Relaxed structures: Al5N2P3

In Al5N2P3, every P atom was replaced by As or Sb. Each began in the structure of Al5N2P3, and the atoms and the lattice relaxed within its symmetry.

Al5N2P3 (R3m), relaxed in r2SCAN (our DFT code):
{"group": "R3m", "cell": {"a": 3.552, "c": 44.307}, "sites": [["Al", "3a", 0, 0, 0.0004], ["Al", "3a", 0, 0, 0.2048], ["Al", "3a", 0, 0, 0.4088], ["Al", "3a", 0, 0, 0.5925], ["Al", "3a", 0, 0, 0.7965], ["N", "3a", 0, 0, 0.2475], ["N", "3a", 0, 0, 0.4515], ["P", "3a", 0, 0, 0.0533], ["P", "3a", 0, 0, 0.6454], ["P", "3a", 0, 0, 0.8493]]}

Al5N2P3 (R3m), relaxed in PBEsol (our DFT code):
{"group": "R3m", "cell": {"a": 3.543, "c": 44.373}, "sites": [["Al", "3a", 0, 0, 0.0004], ["Al", "3a", 0, 0, 0.2049], ["Al", "3a", 0, 0, 0.409], ["Al", "3a", 0, 0, 0.5923], ["Al", "3a", 0, 0, 0.7964], ["N", "3a", 0, 0, 0.2477], ["N", "3a", 0, 0, 0.4517], ["P", "3a", 0, 0, 0.0533], ["P", "3a", 0, 0, 0.6451], ["P", "3a", 0, 0, 0.8492]]}

Al5N2P3 (R3m), relaxed in GAM (VASP):
{"group": "R3m", "cell": {"a": 3.568, "c": 44.279}, "sites": [["Al", "3a", 0, 0, 0.0002], ["Al", "3a", 0, 0, 0.2046], ["Al", "3a", 0, 0, 0.408], ["Al", "3a", 0, 0, 0.5932], ["Al", "3a", 0, 0, 0.7969], ["N", "3a", 0, 0, 0.2476], ["N", "3a", 0, 0, 0.4511], ["P", "3a", 0, 0, 0.053], ["P", "3a", 0, 0, 0.6458], ["P", "3a", 0, 0, 0.8496]]}

Al5N2P3 (R3m), relaxed in HSEsol (our DFT code):
{"group": "R3m", "cell": {"a": 3.526, "c": 44.17}, "sites": [["Al", "3a", 0, 0, 0.2035], ["Al", "3a", 0, 0, 0.4076], ["Al", "3a", 0, 0, 0.591], ["Al", "3a", 0, 0, 0.7951], ["Al", "3a", 0, 0, 0.9996], ["N", "3a", 0, 0, 0.5484], ["N", "3a", 0, 0, 0.7525], ["P", "3a", 0, 0, 0.1508], ["P", "3a", 0, 0, 0.3548], ["P", "3a", 0, 0, 0.9467]]}

Al5N2P3 (R3m), relaxed in LDA (SIESTA):
{"group": "R3m", "cell": {"a": 3.525, "c": 44.184}, "sites": [["Al", "3a", 0, 0, 0.0005], ["Al", "3a", 0, 0, 0.2048], ["Al", "3a", 0, 0, 0.409], ["Al", "3a", 0, 0, 0.5923], ["Al", "3a", 0, 0, 0.7964], ["N", "3a", 0, 0, 0.2477], ["N", "3a", 0, 0, 0.4517], ["P", "3a", 0, 0, 0.0533], ["P", "3a", 0, 0, 0.6451], ["P", "3a", 0, 0, 0.8492]]}

Al5N2As3 (R3m), relaxed in PBEsol (our DFT code):
{"group": "R3m", "cell": {"a": 3.626, "c": 45.634}, "sites": [["Al", "3a", 0, 0, 0.2042], ["Al", "3a", 0, 0, 0.4091], ["Al", "3a", 0, 0, 0.5894], ["Al", "3a", 0, 0, 0.7942], ["Al", "3a", 0, 0, 0.9994], ["As", "3a", 0, 0, 0.151], ["As", "3a", 0, 0, 0.3557], ["As", "3a", 0, 0, 0.9463], ["N", "3a", 0, 0, 0.548], ["N", "3a", 0, 0, 0.7527]]}

Al5N2As3 (R3m), relaxed in GAM (VASP):
{"group": "R3m", "cell": {"a": 3.696, "c": 45.983}, "sites": [["Al", "3a", 0, 0, 0.2038], ["Al", "3a", 0, 0, 0.4085], ["Al", "3a", 0, 0, 0.59], ["Al", "3a", 0, 0, 0.7944], ["Al", "3a", 0, 0, 0.9997], ["As", "3a", 0, 0, 0.1505], ["As", "3a", 0, 0, 0.3551], ["As", "3a", 0, 0, 0.9462], ["N", "3a", 0, 0, 0.5488], ["N", "3a", 0, 0, 0.7531]]}

Al5N2As3 (R3m), relaxed in HSEsol (our DFT code):
{"group": "R3m", "cell": {"a": 3.614, "c": 45.236}, "sites": [["Al", "3a", 0, 0, 0.0005], ["Al", "3a", 0, 0, 0.2056], ["Al", "3a", 0, 0, 0.4103], ["Al", "3a", 0, 0, 0.5912], ["Al", "3a", 0, 0, 0.796], ["As", "3a", 0, 0, 0.0538], ["As", "3a", 0, 0, 0.6445], ["As", "3a", 0, 0, 0.8492], ["N", "3a", 0, 0, 0.2471], ["N", "3a", 0, 0, 0.4518]]}

Al5N2As3 (R3m), relaxed in LDA (SIESTA):
{"group": "R3m", "cell": {"a": 3.612, "c": 45.429}, "sites": [["Al", "3a", 0, 0, 0.0006], ["Al", "3a", 0, 0, 0.2058], ["Al", "3a", 0, 0, 0.4105], ["Al", "3a", 0, 0, 0.5909], ["Al", "3a", 0, 0, 0.7958], ["As", "3a", 0, 0, 0.0537], ["As", "3a", 0, 0, 0.6443], ["As", "3a", 0, 0, 0.8491], ["N", "3a", 0, 0, 0.2473], ["N", "3a", 0, 0, 0.452]]}

Al5N2As3 (R3m), held on the lattice of Al5N2P3, relaxed in r2SCAN (our DFT code):
{"group": "R3m", "cell": {"a": 3.553, "c": 44.306}, "sites": [["Al", "3a", 0, 0, 0.0005], ["Al", "3a", 0, 0, 0.2056], ["Al", "3a", 0, 0, 0.4103], ["Al", "3a", 0, 0, 0.5911], ["Al", "3a", 0, 0, 0.7959], ["As", "3a", 0, 0, 0.0536], ["As", "3a", 0, 0, 0.6442], ["As", "3a", 0, 0, 0.8489], ["N", "3a", 0, 0, 0.2476], ["N", "3a", 0, 0, 0.4523]]}

Al5N2As3 (R3m), held on the lattice of Al5N2P3, relaxed in PBEsol (our DFT code):
{"group": "R3m", "cell": {"a": 3.543, "c": 44.377}, "sites": [["Al", "3a", 0, 0, 0.0007], ["Al", "3a", 0, 0, 0.206], ["Al", "3a", 0, 0, 0.4109], ["Al", "3a", 0, 0, 0.5904], ["Al", "3a", 0, 0, 0.7955], ["As", "3a", 0, 0, 0.0535], ["As", "3a", 0, 0, 0.6437], ["As", "3a", 0, 0, 0.8486], ["N", "3a", 0, 0, 0.2479], ["N", "3a", 0, 0, 0.4528]]}

Al5N2As3 (R3m), held on the lattice of Al5N2P3, relaxed in GAM (VASP):
{"group": "R3m", "cell": {"a": 3.569, "c": 44.277}, "sites": [["Al", "3a", 0, 0, 0.0004], ["Al", "3a", 0, 0, 0.2057], ["Al", "3a", 0, 0, 0.4106], ["Al", "3a", 0, 0, 0.5908], ["Al", "3a", 0, 0, 0.7956], ["As", "3a", 0, 0, 0.0536], ["As", "3a", 0, 0, 0.6442], ["As", "3a", 0, 0, 0.8489], ["N", "3a", 0, 0, 0.2477], ["N", "3a", 0, 0, 0.4524]]}

Al5N2As3 (R3m), held on the lattice of Al5N2P3, relaxed in HSEsol (our DFT code):
{"group": "R3m", "cell": {"a": 3.527, "c": 44.166}, "sites": [["Al", "3a", 0, 0, 0.2042], ["Al", "3a", 0, 0, 0.4091], ["Al", "3a", 0, 0, 0.5895], ["Al", "3a", 0, 0, 0.7943], ["Al", "3a", 0, 0, 0.9994], ["As", "3a", 0, 0, 0.1512], ["As", "3a", 0, 0, 0.356], ["As", "3a", 0, 0, 0.9464], ["N", "3a", 0, 0, 0.5476], ["N", "3a", 0, 0, 0.7524]]}

Al5N2As3 (R3m), held on the lattice of Al5N2P3, relaxed in LDA (SIESTA):
{"group": "R3m", "cell": {"a": 3.525, "c": 44.183}, "sites": [["Al", "3a", 0, 0, 0.0007], ["Al", "3a", 0, 0, 0.2059], ["Al", "3a", 0, 0, 0.4108], ["Al", "3a", 0, 0, 0.5905], ["Al", "3a", 0, 0, 0.7955], ["As", "3a", 0, 0, 0.0536], ["As", "3a", 0, 0, 0.6437], ["As", "3a", 0, 0, 0.8487], ["N", "3a", 0, 0, 0.2478], ["N", "3a", 0, 0, 0.4527]]}
